Crystal record: Sr3FeBi2O9 (P-3m1)

Sr3FeBi2O9 was modelled from Ba3MnBi2O9 (P-3m1) by replacing Ba by Sr, then replacing Mn by Fe.

How was it computed?
The geometry is from r2SCAN (our DFT code, 500 eV cutoff) under symmetry constraints. Values from the hybrid HSE06 (our DFT code) and PBEsol (our DFT code) follow a separate relaxation.

Computing times, on virtual CPUs of a shared AMD EPYC server
Method | k-points | One run
r2SCAN (our DFT code) | 6×6×4 | 90 s on 1 CPU
r2SCAN (VASP) | 6×6×4 | not given
PBEsol (our DFT code) | 6×6×4 | 49 s on 1 CPU
r2SCAN (our DFT code, second run) | 6×6×4 | 87 s on 2 CPUs
HSE06 (our DFT code) | 6×6×4 | 62 s on 8 CPUs
PBEsol+DMFT (w2dynamics) | 6×6×4 | not given
One run is the wall time to compute the 15-atom cell from scratch, at fixed geometry with those k-points, plus any analysis of its bands, orbitals and charges, which differs between methods. DMFT's k-points and times are for primitive cells, which can have fewer atoms, and one run covers its bands and all the iterations of its loop.

A machine-learned potential finds that this structure, once disturbed, distorts and gains at least 46 meV per atom. r2SCAN tends to overstate a metal's moments. HSE06 tends to make a metal's bands too wide and its moments too large, so a GGA is often nearer to measurement. The density of states is a broadened average over interpolated bands, and can be 20% or more from the value at the Fermi level itself. The spins were started parallel, and another order may lie lower.

What does the calculation predict?
Method | Formation energy (eV/atom) | Spin moment per atom (μB) | Volume per atom (Å³) | Density of states within 0.4 eV of E_F (states/eV per atom)
r2SCAN | −2.000 | 0.30 | 14.19 | 0.07
HSE06 | −1.820 | 0.31 | 14.11 | 0.06
PBEsol | −1.849 | 0.23 | 14.11 | 0.28

It has no band gap in r2SCAN, and the states at the Fermi level are mainly O p and Bi s. It has none in HSE06 either. Dynamical mean-field theory (PBEsol+DMFT in w2dynamics; U = 7.2 eV and J = 0.82 eV on Fe d; a static U of 8 eV on O p) describes the paramagnet at 600 K. Such results depend on U and J, and some true Mott insulators stay metals. The paramagnet is a metal whose carriers scatter off the localised d electrons of Fe, so no mass enhancement is given. It has unscreened d moments of up to 4.4 μB.

What is known of its stability?
At 0 K, PBEsol finds it unstable, with imaginary vibration at the zone centre (down to 151i cm⁻¹).

Where are the atoms?
The crystal is trigonal (P-3m1). Its primitive cell in fractional coordinates:
a, b, c = 5.841, 5.841, 7.205 Å; α, β, γ = 90°, 90°, 120°
O 0.5 0 0
O 0 0.5 0
O 0.5 0.5 0
O 0.1602 0.8398 0.6584
O 0.8398 0.1602 0.3416
O 0.1602 0.3204 0.6584
O 0.8398 0.6796 0.3416
O 0.6796 0.8398 0.6584
O 0.3204 0.1602 0.3416
Fe 0 0 0.5
Sr 0 0 0
Sr 0.3333 0.6667 0.3439
Sr 0.6667 0.3333 0.6561
Bi 0.3333 0.6667 0.8204
Bi 0.6667 0.3333 0.1796